Relaxed structures from a DFT study of interstitial B in GaAs (F-43m)

They can include metastable forms and reference structures, such as a clean host or a free molecule. Learned potentials proposed many of the starting structures, and made any amorphous part.

A periodic cell (As27BGa27, charge +3), relaxed in r2SCAN:
55
Lattice="-8.502 0 8.502 0 8.502 8.502 -8.502 8.502 0" pbc="T T T"
Ga -5.743 5.746 0.031
Ga -0.085 0.077 0.091
Ga -2.709 0.136 2.702
Ga -5.669 2.859 2.848
Ga -8.461 5.647 2.827
Ga -5.677 8.453 2.844
Ga -2.857 5.688 2.86
As -4.242 4.246 4.248
As -7.077 7.049 4.255
As -9.885 9.937 4.293
Ga -11.101 5.659 5.64
Ga -8.461 2.814 5.671
Ga -2.841 2.855 5.67
Ga -5.657 5.645 5.661
Ga -0.022 5.746 5.75
Ga -8.487 8.449 5.652
Ga -2.832 8.45 5.681
Ga -5.7 11.062 5.703
Ga -5.764 0.062 5.772
As -7.069 4.235 7.073
As -4.248 7.049 7.082
As -9.9 7.113 7.131
As -12.727 9.91 7.079
As -9.893 12.732 7.077
As -7.147 9.835 7.151
Ga -11.247 2.793 8.539
Ga -5.664 2.818 8.465
Ga -2.819 5.647 8.462
Ga -8.465 5.653 8.467
Ga -5.649 8.449 8.486
Ga -11.352 8.515 8.529
Ga -8.524 11.329 8.528
As -9.919 4.324 9.914
As -12.749 7.081 9.918
As -7.127 7.116 9.904
As -15.543 9.922 9.938
As -9.933 9.917 9.937
As -4.298 9.941 9.887
As -12.702 12.691 9.859
As -7.074 12.734 9.901
As -9.935 15.534 9.941
Ga -5.634 5.663 11.097
Ga -8.548 2.789 11.234
Ga -8.526 8.518 11.355
Ga -11.349 11.312 11.354
As -12.732 9.846 12.743
As -7.072 9.909 12.732
As -9.855 12.689 12.712
As -9.908 7.077 12.752
As -15.396 12.84 12.918
As -12.842 15.454 12.853
B -13.693 13.794 13.671
As -12.923 12.851 15.394
As -9.933 9.922 15.553
As -15.674 15.674 15.684

A periodic cell (As27BGa27, charge +1), relaxed in r2SCAN:
55
Lattice="-8.502 0 8.502 0 8.502 8.502 -8.502 8.502 0" pbc="T T T"
Ga -2.808 2.803 0.083
B -0.358 0.184 0.356
Ga -0.076 2.795 2.812
Ga -5.754 8.513 2.821
Ga -2.889 0.126 2.897
Ga -5.731 2.942 2.864
Ga -2.866 5.712 2.866
Ga -8.553 5.779 2.856
As -4.29 4.322 4.291
As -7.125 7.136 4.3
As -9.97 9.995 4.331
Ga -5.513 0.166 5.51
Ga -2.867 2.942 5.73
Ga -11.314 5.671 5.683
Ga -5.707 5.72 5.707
Ga -8.545 8.554 5.707
Ga -5.664 11.312 5.674
Ga -8.511 2.816 5.78
Ga -2.819 8.514 5.76
As -7.12 4.296 7.124
As -9.941 7.113 7.11
As -4.3 7.135 7.129
As -12.762 9.977 7.131
As -7.109 9.955 7.113
As -9.91 12.852 7.136
Ga -5.779 2.813 8.512
Ga -14.002 5.545 8.54
Ga -8.537 5.705 8.54
Ga -11.343 8.532 8.517
Ga -5.703 8.556 8.55
Ga -8.516 11.374 8.516
Ga -2.854 5.78 8.551
As -15.82 9.816 9.845
As -12.773 7.122 9.926
As -7.105 7.112 9.945
As -9.931 9.957 9.932
As -12.771 12.748 9.913
As -7.138 12.853 9.914
As -9.95 4.293 9.958
As -4.324 9.995 9.976
As -9.975 15.832 9.975
Ga -5.679 5.668 11.314
Ga -8.517 8.532 11.34
Ga -11.355 11.357 11.357
As -15.579 12.633 12.646
As -12.694 15.582 12.696
As -9.923 7.124 12.774
As -12.753 9.898 12.756
As -7.129 9.976 12.762
As -9.914 12.749 12.776
Ga -8.535 5.539 13.989
As -14.845 15.01 14.848
As -12.642 12.638 15.59
As -9.841 9.819 15.828
Ga -16.316 15.897 16.27

A periodic cell (As27BGa27, charge -1), relaxed in r2SCAN:
55
Lattice="-8.502 0 8.502 0 8.502 8.502 -8.502 8.502 0" pbc="T T T"
B -7.497 7.913 0.445
Ga -7.937 6.498 1.944
Ga -8.5 11.192 2.738
Ga -5.731 2.894 2.854
As -7.084 7.122 4.19
As -9.962 9.898 4.234
As -4.243 4.267 4.254
Ga -5.735 5.659 5.619
Ga -8.522 8.483 5.635
Ga -5.646 0.064 5.708
Ga -2.783 2.896 5.673
Ga -2.906 8.502 5.679
Ga -5.693 11.322 5.651
As -7.108 4.222 7.069
As -9.931 7.072 7.068
As -4.342 7.073 7.069
As -7.131 9.917 7.064
As -12.682 9.957 7.08
As -9.913 12.825 7.135
Ga -5.695 2.778 8.467
Ga -13.95 5.566 8.452
Ga -3.022 5.593 8.507
Ga -8.515 5.652 8.482
Ga -11.3 8.51 8.518
Ga -5.735 8.502 8.504
Ga -8.494 11.363 8.511
Ga -2.916 11.351 8.529
Ga -0.894 8.363 8.596
As -15.463 9.724 9.84
As -7.015 12.803 9.829
As -9.911 4.211 9.915
As -12.661 7.061 9.948
As -7.126 7.074 9.93
As -9.905 9.949 9.94
As -4.352 9.945 9.94
As -12.859 12.664 9.94
As -10.378 15.377 10.22
Ga -5.729 5.634 11.345
Ga -11.259 5.663 11.377
Ga -14.035 8.514 11.412
Ga -8.5 8.528 11.363
Ga -11.279 11.412 11.396
Ga -3.073 8.538 11.464
As -9.806 12.893 12.621
As -9.89 7.113 12.824
As -12.713 9.972 12.765
As -7.102 9.951 12.794
As -15.654 12.708 12.75
As -12.876 15.554 12.835
Ga -8.605 11.397 14.119
Ga -11.279 14.121 14.087
Ga -16.919 14.269 14.288
As -12.682 12.694 15.491
As -10.074 10.007 15.558
As -15.32 15.624 15.728

A periodic cell (As27BGa27, charge -3), relaxed in r2SCAN:
55
Lattice="-8.502 0 8.502 0 8.502 8.502 -8.502 8.502 0" pbc="T T T"
Ga -2.82 2.827 0.022
Ga -8.501 8.495 0.344
Ga -6.012 8.491 2.842
Ga -5.693 2.813 2.895
Ga -11.4 8.47 2.944
As -9.714 9.912 4.044
As -4.236 4.281 4.229
As -7.194 7.007 4.358
Ga -2.474 2.986 5.313
Ga -11.395 5.715 5.733
Ga -5.692 5.682 5.671
Ga -8.626 8.458 5.733
Ga -2.851 8.529 5.684
Ga -5.691 11.329 5.656
Ga -8.549 2.819 5.75
Ga -14.294 8.732 6.111
As -12.306 10.103 6.64
As -7.115 4.325 7.074
As -4.278 7.098 7.107
As -7.138 9.91 7.093
As -9.889 12.788 7.066
As -10.088 7.168 7.226
Ga -5.17 3.208 7.994
Ga -8.57 5.721 8.496
Ga -2.841 5.682 8.516
Ga -5.709 8.521 8.536
Ga -8.57 11.31 8.525
Ga -5.718 14.139 8.558
Ga -11.83 8.755 8.664
As -14.333 9.646 8.676
As -9.843 4.191 9.947
As -12.742 12.831 9.939
As -7.127 7.106 9.958
As -10.025 9.917 9.951
As -4.265 9.913 9.963
As -7.15 12.709 9.979
As -10.028 15.517 10.013
As -12.851 7.015 10.054
B -15.748 9.581 10.081
Ga -16.673 11.123 11.009
Ga -11.323 5.636 11.291
Ga -8.557 8.521 11.389
Ga -11.425 11.322 11.379
Ga -8.595 14.109 11.419
Ga -14.169 14.225 11.399
As -12.86 9.837 12.729
As -15.608 12.697 12.68
As -9.94 7.054 12.784
As -10.015 12.718 12.846
As -7.116 9.918 12.853
As -12.883 15.671 12.914
Ga -16.943 14.145 14.17
As -12.795 12.723 15.632
As -9.894 9.836 15.694
As -15.697 15.535 15.69

A periodic cell (As27BGa27, charge -2, atomic moments summing to 0.5 μB), relaxed in r2SCAN:
55
Lattice="-8.502 0 8.502 0 8.502 8.502 -8.502 8.502 0" pbc="T T T"
Ga -2.832 2.852 0.019
Ga -8.587 8.531 0.372
Ga -5.694 2.856 2.856
Ga -6.003 8.576 2.861
As -9.804 9.908 4.111
As -4.242 4.285 4.228
As -7.159 7.008 4.328
Ga -2.63 2.879 5.43
Ga -5.69 5.66 5.673
Ga -8.563 8.485 5.684
Ga -2.861 8.53 5.682
Ga -8.511 2.783 5.77
Ga -14.196 8.561 5.803
As -12.483 10.021 6.823
As -7.083 4.284 7.103
As -9.959 7.085 7.133
As -4.285 7.091 7.096
As -7.126 9.931 7.087
As -9.926 12.777 7.054
Ga -5.26 3.138 8.22
Ga -14.202 5.731 8.526
Ga -8.522 5.671 8.534
Ga -2.86 5.664 8.491
Ga -11.421 8.549 8.508
Ga -5.697 8.53 8.516
Ga -8.538 11.361 8.507
As -14.497 9.573 8.841
As -7.107 7.11 9.945
As -9.949 9.929 9.933
As -4.271 9.929 9.948
As -7.122 12.771 9.94
As -9.886 4.225 9.958
As -12.826 7.159 9.985
As -12.709 12.837 9.99
As -10.051 15.484 9.995
B -15.933 9.63 10.192
Ga -16.798 11.182 11.129
Ga -11.359 5.698 11.278
Ga -5.703 5.696 11.384
Ga -8.539 8.516 11.378
Ga -11.391 11.296 11.375
Ga -8.581 14.118 11.401
Ga -11.388 16.981 11.393
As -12.856 9.878 12.744
As -15.634 12.732 12.718
As -9.948 7.084 12.778
As -7.095 9.925 12.797
As -9.959 12.68 12.838
As -12.809 15.599 12.832
Ga -14.195 11.365 14.166
Ga -16.962 14.194 14.202
Ga -11.368 14.158 14.21
As -12.798 12.76 15.633
As -9.921 9.854 15.691
As -15.681 15.658 15.679

A periodic cell (As27BGa27, atomic moments summing to 0.6 μB), relaxed in r2SCAN:
55
Lattice="-8.502 0 8.502 0 8.502 8.502 -8.502 8.502 0" pbc="T T T"
B -7.393 7.893 0.542
Ga -7.932 6.453 2.01
Ga -8.525 11.236 2.799
Ga -5.713 2.883 2.852
As -4.234 4.261 4.245
As -7.082 7.117 4.213
As -9.963 9.883 4.244
Ga -5.716 5.649 5.616
Ga -5.675 0.07 5.691
Ga -2.809 2.867 5.666
Ga -8.523 8.483 5.65
Ga -2.9 8.486 5.663
Ga -5.689 11.324 5.663
Ga -8.479 14.23 5.774
As -7.119 4.236 7.053
As -9.941 7.065 7.055
As -4.33 7.072 7.067
As -12.704 9.936 7.081
As -7.125 9.919 7.071
As -9.938 12.789 7.128
Ga -5.702 2.798 8.441
Ga -13.98 5.566 8.479
Ga -3.028 5.57 8.493
Ga -8.516 5.664 8.474
Ga -11.293 8.51 8.51
Ga -5.728 8.499 8.502
Ga -2.896 11.346 8.522
Ga -8.506 11.354 8.512
Ga -0.864 8.435 8.625
As -7.032 12.786 9.846
As -9.899 4.213 9.907
As -12.662 7.068 9.944
As -7.127 7.078 9.926
As -15.489 9.766 9.859
As -4.33 9.936 9.931
As -9.924 9.961 9.944
As -12.861 12.656 9.949
As -10.324 15.377 10.171
Ga -5.732 5.645 11.341
Ga -8.509 8.534 11.344
Ga -11.262 5.655 11.365
Ga -14.037 8.498 11.428
Ga -11.278 11.423 11.405
Ga -3.057 8.525 11.46
As -9.808 12.918 12.594
As -9.888 7.108 12.803
As -12.711 9.978 12.762
As -7.116 9.958 12.773
As -15.641 12.726 12.771
As -12.872 15.546 12.838
Ga -8.581 11.443 14.067
Ga -11.278 14.109 14.079
As -10.027 10.005 15.515
As -12.689 12.714 15.505
As -15.392 15.632 15.721

A periodic cell (As27BGa27, charge +2, atomic moments summing to 0.6 μB), relaxed in r2SCAN:
55
Lattice="-8.502 0 8.502 0 8.502 8.502 -8.502 8.502 0" pbc="T T T"
Ga -0.045 0.035 0.049
Ga -5.712 5.71 0.02
Ga -2.756 0.053 2.759
Ga -5.657 2.846 2.832
Ga -8.468 5.653 2.825
Ga -2.84 5.666 2.842
Ga -5.673 8.461 2.835
As -4.24 4.244 4.244
As -7.075 7.057 4.254
As -9.891 9.925 4.269
Ga -5.726 0.054 5.73
Ga -8.467 2.817 5.664
Ga -2.829 2.844 5.657
Ga -5.656 5.646 5.658
Ga -11.156 5.663 5.655
Ga -0.02 5.712 5.715
Ga -8.493 8.462 5.65
Ga -2.829 8.462 5.675
Ga -5.696 11.114 5.7
As -7.069 4.238 7.073
As -9.898 7.114 7.129
As -4.247 7.056 7.077
As -12.721 9.918 7.076
As -7.143 9.851 7.148
As -9.903 12.735 7.077
Ga -11.29 2.811 8.487
Ga -5.661 2.816 8.468
Ga -8.476 5.644 8.48
Ga -2.819 5.653 8.469
Ga -11.351 8.512 8.527
Ga -5.642 8.464 8.493
Ga -8.524 11.336 8.528
As -9.911 4.281 9.915
As -12.746 7.074 9.922
As -7.123 7.117 9.901
As -15.549 9.912 9.921
As -9.934 9.923 9.938
As -4.268 9.929 9.896
As -12.714 12.71 9.869
As -7.074 12.737 9.908
As -9.919 15.547 9.924
Ga -5.648 5.666 11.157
Ga -8.49 2.803 11.288
Ga -8.523 8.514 11.352
Ga -11.351 11.325 11.352
As -9.916 7.075 12.747
As -12.737 9.862 12.742
As -7.072 9.919 12.726
As -9.868 12.709 12.72
As -12.831 15.495 12.846
As -15.451 12.814 12.877
B -13.832 13.915 13.813
As -12.868 12.814 15.457
As -9.916 9.914 15.554
As -15.625 15.632 15.627

A periodic cell (As27BGa27, charge +2, atomic moments summing to 0.6 μB), relaxed in r2SCAN:
55
Lattice="-8.502 0 8.502 0 8.502 8.502 -8.502 8.502 0" pbc="T T T"
Ga -0.051 2.841 2.88
As -4.41 4.432 4.086
As -7.12 7.091 4.207
As -9.989 9.694 4.319
Ga -2.827 3.707 5.677
Ga -5.739 5.74 5.681
Ga -2.833 8.487 5.665
B -11.331 10.159 5.672
Ga -5.67 11.271 5.674
Ga -8.472 8.357 5.759
As -7.067 4.196 7.042
As -12.683 9.69 7.017
As -9.897 6.924 7.1
As -4.253 7.079 7.085
As -7.092 9.861 7.09
As -9.748 12.943 7.255
Ga -5.619 2.837 8.452
Ga -8.469 5.547 8.532
Ga -11.238 8.351 8.53
Ga -5.686 8.445 8.514
Ga -16.992 8.519 8.509
Ga -8.479 11.248 8.525
Ga -2.847 11.273 8.497
Ga -5.657 14.111 8.487
Ga -2.847 5.747 8.572
As -9.961 4.196 9.929
As -7.082 7.005 9.916
As -12.796 7.09 9.883
As -15.587 9.946 9.919
As -9.912 9.859 9.912
As -4.257 9.858 9.921
As -12.704 12.696 9.899
As -7.079 12.72 9.919
As -9.876 15.599 9.956
Ga -11.317 5.741 11.261
Ga -8.485 8.444 11.315
Ga -14.183 8.516 11.323
Ga -5.688 11.246 11.31
Ga -11.323 11.273 11.334
Ga -14.203 14.041 11.296
Ga -8.511 14.111 11.342
Ga -11.434 16.856 11.305
As -9.915 7.078 12.749
As -12.752 9.884 12.749
As -7.079 9.859 12.742
As -9.906 12.683 12.742
As -12.773 15.423 12.731
As -15.604 12.699 12.796
Ga -14.196 16.86 14.07
Ga -8.428 5.747 14.156
Ga -8.499 11.273 14.157
Ga -11.335 14.059 14.166
As -9.918 9.887 15.585
As -12.763 12.681 15.591
As -15.546 15.599 15.626

A periodic cell (As27BGa27, charge +1), relaxed in r2SCAN:
55
Lattice="-8.502 0 8.502 0 8.502 8.502 -8.502 8.502 0" pbc="T T T"
Ga -2.814 2.822 0.037
Ga -5.666 5.685 0.039
B -8.458 8.502 0.054
Ga -2.818 0.042 2.839
Ga -0.033 2.784 2.764
Ga -8.47 5.686 2.84
Ga -2.837 5.672 2.838
Ga -5.725 8.504 2.783
Ga -5.653 2.846 2.851
As -4.244 4.266 4.262
As -7.074 7.105 4.268
As -9.911 9.936 4.269
Ga -5.67 0.041 5.687
Ga -8.472 2.824 5.69
Ga -2.84 2.844 5.667
Ga -11.335 5.681 5.674
Ga -5.666 5.671 5.672
Ga -8.498 8.515 5.678
As -7.093 4.274 7.086
As -9.919 7.102 7.087
As -4.277 7.093 7.113
Ga -1.397 7.061 7.097
As -12.74 9.933 7.096
As -7.077 9.93 7.087
As -9.898 12.723 7.106
Ga -5.743 2.785 8.468
Ga -8.511 5.685 8.498
Ga -11.327 8.515 8.508
Ga -5.688 8.521 8.522
Ga -8.476 11.322 8.53
Ga -11.4 14.1 8.62
As -15.746 9.795 9.759
As -9.92 4.272 9.919
As -12.741 7.109 9.934
As -7.091 7.091 9.915
As -9.921 9.933 9.931
As -4.256 9.925 9.931
As -7.071 12.752 9.938
As -9.769 15.738 9.864
As -12.844 12.684 9.965
Ga -5.671 5.691 11.332
Ga -8.484 8.522 11.317
Ga -11.326 11.352 11.343
As -9.892 7.091 12.726
As -12.798 9.961 12.711
As -15.534 12.68 12.664
As -7.078 9.928 12.75
As -9.922 12.761 12.762
As -12.752 15.591 12.758
Ga -11.389 8.593 14.117
Ga -16.886 14.092 14.1
Ga -14.163 11.349 14.187
As -12.746 12.759 15.592
As -15.645 15.736 15.743
As -9.75 9.841 15.76

A periodic cell (As27BGa27, atomic moments summing to 0.6 μB), relaxed in r2SCAN:
55
Lattice="-8.502 0 8.502 0 8.502 8.502 -8.502 8.502 0" pbc="T T T"
Ga -2.828 5.643 2.816
Ga -5.706 8.51 2.849
Ga -8.489 11.28 2.862
As -4.238 4.221 4.233
As -7.054 7.064 4.169
As -9.915 9.88 4.251
Ga -5.656 5.675 5.611
Ga -8.481 8.401 5.562
Ga -11.317 11.318 5.655
Ga -5.658 11.315 5.679
B -9.661 6.947 6.319
As -7.116 4.275 7.016
As -4.245 7.078 7.043
As -7.12 9.86 7.023
As -12.786 9.946 7.071
As -9.913 12.756 7.053
As -10.593 6.685 7.941
Ga -14.115 5.667 8.448
Ga -8.476 11.337 8.435
Ga -5.711 2.871 8.474
Ga -2.831 5.672 8.468
Ga -5.661 8.509 8.454
Ga -8.455 5.599 8.565
Ga -11.528 8.743 8.777
As -7.036 12.732 9.846
As -7.067 7.099 9.9
As -15.585 9.92 9.895
As -4.234 9.912 9.873
As -12.757 12.754 9.885
As -9.906 15.576 9.884
As -9.88 4.161 9.972
As -12.84 7.098 10.008
As -9.856 9.984 9.95
Ga -5.662 5.655 11.317
Ga -8.492 8.488 11.334
Ga -2.821 8.502 11.298
Ga -11.354 11.333 11.307
Ga -5.648 11.32 11.294
Ga -8.459 14.145 11.254
As -9.856 12.674 12.637
As -9.916 7.068 12.728
As -12.757 9.919 12.734
As -7.045 9.896 12.734
As -15.565 12.731 12.74
As -12.73 15.583 12.72
Ga -11.221 14.129 13.995
Ga -8.485 5.658 14.134
Ga -11.331 8.501 14.134
Ga -8.498 11.293 14.127
Ga -14.152 16.969 14.16
As -12.695 12.758 15.501
As -9.911 9.904 15.559
As -15.577 15.567 15.567
Ga -8.489 8.496 16.975
Ga -11.316 11.348 16.969

A periodic cell (As27BGa27, atomic moments summing to 0.6 μB), relaxed in r2SCAN:
55
Lattice="-8.502 0 8.502 0 8.502 8.502 -8.502 8.502 0" pbc="T T T"
Ga -2.835 0.027 2.825
Ga -5.661 2.868 2.849
Ga -8.517 5.716 2.824
As -4.224 4.287 4.245
As -7.028 7.072 4.154
As -9.927 9.978 4.21
Ga -8.41 8.544 5.485
Ga -8.5 2.877 5.647
Ga -5.672 5.689 5.639
Ga -5.655 0.035 5.651
Ga -2.826 2.86 5.669
Ga -11.322 5.696 5.699
B -6.904 9.935 6.26
As -9.86 7.162 7.003
As -4.289 7.156 7.044
As -7.081 4.287 7.066
As -12.745 9.951 7.075
As -9.948 12.824 7.084
As -7.704 9.572 7.926
Ga -14.148 5.703 8.447
Ga -8.503 0.042 8.481
Ga -5.661 2.878 8.481
Ga -8.498 5.73 8.464
Ga -2.876 5.746 8.484
Ga -11.278 8.557 8.46
Ga -5.62 8.434 8.644
Ga -8.691 11.606 8.781
As -12.71 7.116 9.848
As -9.923 4.295 9.866
As -15.583 9.959 9.891
As -4.235 9.978 9.92
As -12.753 12.797 9.908
As -9.924 15.628 9.897
As -7.066 7.024 9.995
As -10.001 9.979 10.021
As -7.028 12.862 9.965
Ga -8.51 2.888 11.289
Ga -11.33 5.703 11.3
Ga -14.136 8.526 11.258
Ga -8.501 8.526 11.336
Ga -11.366 11.399 11.365
Ga -14.151 14.163 11.377
As -9.923 7.104 12.746
As -12.721 9.942 12.673
As -7.084 9.95 12.746
As -15.601 12.78 12.731
As -9.918 12.803 12.749
As -12.732 15.612 12.759
Ga -14.152 11.31 14.011
Ga -11.337 8.554 14.135
Ga -8.491 5.7 14.163
As -12.799 12.741 15.519
As -9.918 9.954 15.56
As -15.586 15.628 15.569
Ga -11.349 11.383 16.952

A periodic cell (As27BGa27, charge -2, atomic moments summing to 0.6 μB), relaxed in r2SCAN:
55
Lattice="-8.502 0 8.502 0 8.502 8.502 -8.502 8.502 0" pbc="T T T"
Ga -2.863 5.655 2.85
Ga -8.339 5.802 2.812
Ga -8.536 11.277 2.874
As -4.286 4.216 4.275
As -7.045 7.153 4.3
As -9.962 9.823 4.287
Ga -5.705 5.649 5.702
Ga -0.076 5.633 5.664
Ga -8.614 8.359 5.748
Ga -11.374 11.274 5.676
Ga -5.855 10.88 5.82
As -4.3 7.148 7.042
As -7.1 4.192 7.107
As -10.04 6.864 7.076
As -12.773 9.818 7.079
As -9.955 12.708 7.09
As -7.297 9.732 7.308
Ga -2.817 5.789 8.346
Ga -8.51 0.061 8.484
Ga -11.395 8.356 8.493
Ga -14.161 11.267 8.499
Ga -2.887 11.283 8.505
Ga -5.671 14.128 8.543
Ga -8.529 5.598 8.561
Ga -5.746 8.342 8.618
Ga -8.6 11.3 8.592
As -12.654 12.809 9.675
As -9.882 9.713 9.898
As -4.289 9.829 9.949
As -7.096 12.714 9.94
As -9.894 15.597 9.889
As -9.977 4.175 9.96
As -12.835 7.1 10.012
As -15.554 9.888 9.979
As -7.023 6.83 10.081
Ga -10.84 11.633 10.882
Ga -8.472 8.336 11.385
Ga -5.687 11.275 11.358
Ga -11.364 16.91 11.354
Ga -14.03 13.757 11.509
Ga -14.042 8.685 11.598
As -12.504 11.566 12.484
As -9.669 12.851 12.668
As -10.025 7.109 12.815
As -7.085 9.825 12.768
As -12.764 15.449 12.769
As -15.668 12.585 12.921
B -13.121 9.804 13.064
Ga -11.629 8.697 13.999
Ga -11.444 13.853 14.086
Ga -8.504 11.28 14.158
Ga -14.187 16.88 14.175
As -9.997 9.892 15.523
As -12.913 12.592 15.616
As -15.635 15.533 15.618

A periodic cell (As64BGa64, charge +1), relaxed in r2SCAN:
129
Lattice="-11.336 0 11.336 0 11.336 11.336 -11.336 11.336 0" pbc="T T T"
Ga -8.31 8.302 0.034
Ga -2.878 2.866 0.068
B -0.357 0.321 0.361
Ga -8.519 5.684 2.842
Ga -5.683 8.505 2.842
Ga -11.344 8.59 2.803
Ga -8.598 11.323 2.796
Ga -2.889 0.06 2.887
Ga -5.715 2.859 2.864
Ga -0.071 2.868 2.877
Ga -2.867 5.699 2.867
As -4.274 4.261 4.272
As -7.098 7.091 4.258
As -9.935 9.925 4.278
As -12.791 12.778 4.301
Ga -5.594 0.007 5.593
Ga -0.013 5.58 5.594
Ga -8.518 2.839 5.682
Ga -2.866 2.858 5.713
Ga -5.683 5.675 5.682
Ga -14.144 8.489 5.653
Ga -8.509 8.5 5.68
Ga -2.845 8.505 5.68
Ga -11.358 11.346 5.687
Ga -5.667 11.321 5.667
Ga -8.497 14.133 5.651
As -7.099 4.252 7.097
As -9.927 7.081 7.089
As -4.259 7.092 7.096
As -12.761 9.913 7.092
As -7.091 9.918 7.088
As -9.921 12.749 7.088
As -15.606 12.751 7.101
As -12.761 15.599 7.103
Ga -8.311 0.038 8.309
Ga -0.036 8.304 8.309
Ga -5.685 2.839 8.517
Ga -8.511 5.67 8.508
Ga -2.845 5.683 8.518
Ga -11.339 8.5 8.506
Ga -5.681 8.501 8.507
Ga -14.175 11.335 8.503
Ga -8.507 11.332 8.506
Ga -5.652 14.134 8.495
Ga -11.341 14.166 8.499
Ga -8.476 16.936 8.473
Ga -11.34 2.778 8.603
Ga -2.794 11.321 8.598
As -9.937 4.264 9.934
As -12.758 7.083 9.919
As -7.089 7.08 9.924
As -15.582 9.903 9.913
As -9.92 9.913 9.92
As -4.28 9.926 9.934
As -18.443 12.739 9.933
As -12.75 12.745 9.916
As -7.088 12.749 9.919
As -15.587 15.582 9.923
As -9.915 15.574 9.913
As -12.745 18.441 9.937
Ga -8.606 2.779 11.338
Ga -14.174 8.491 11.342
Ga -8.507 8.499 11.337
Ga -2.802 8.592 11.342
Ga -16.998 11.317 11.324
Ga -11.336 11.329 11.335
Ga -14.166 14.159 11.331
Ga -8.499 14.166 11.338
Ga -5.595 16.917 11.347
Ga -17.008 16.994 11.333
Ga -11.327 16.992 11.324
Ga -11.356 5.678 11.354
Ga -5.688 11.345 11.357
As -18.441 9.923 12.742
As -12.753 9.91 12.75
As -21.496 12.717 12.741
As -15.586 12.737 12.741
As -9.916 12.747 12.747
As -18.447 15.53 12.73
As -12.744 15.578 12.744
As -15.547 18.433 12.733
As -9.94 18.441 12.742
As -12.789 4.291 12.786
As -15.605 7.085 12.756
As -9.922 7.084 12.757
As -7.095 9.913 12.761
As -4.304 12.779 12.79
As -7.103 15.599 12.759
As -12.75 21.481 12.751
Ga -8.498 5.645 14.14
Ga -5.656 8.489 14.142
Ga -11.345 8.493 14.172
Ga -14.166 11.328 14.165
Ga -8.505 11.336 14.174
Ga -17.009 14.146 14.158
Ga -11.332 14.158 14.165
Ga -14.162 16.994 14.159
As -18.445 12.717 15.544
As -18.395 18.385 15.547
As -12.735 18.431 15.546
As -12.756 7.086 15.604
As -15.586 9.915 15.583
As -9.914 9.903 15.582
As -12.745 12.739 15.585
As -7.101 12.75 15.604
As -21.232 15.544 15.551
As -15.575 15.56 15.573
As -9.924 15.582 15.584
As -15.56 21.222 15.557
Ga -11.326 11.318 16.995
Ga -14.161 14.147 17.008
Ga -16.984 16.979 16.984
Ga -11.333 16.993 17.006
Ga -19.813 19.804 16.951
As -21.221 18.28 18.292
As -18.292 21.216 18.291
As -12.744 9.922 18.436
As -15.544 12.717 18.446
As -9.934 12.738 18.44
As -18.39 15.539 18.388
As -12.731 15.531 18.445
As -15.548 18.387 18.394
Ga -14.143 16.98 19.832
Ga -16.952 19.805 19.813
As -20.61 20.613 20.608
As -15.552 15.544 21.231
As -18.293 18.28 21.217
As -12.738 12.717 21.494
Ga -21.91 21.862 21.916
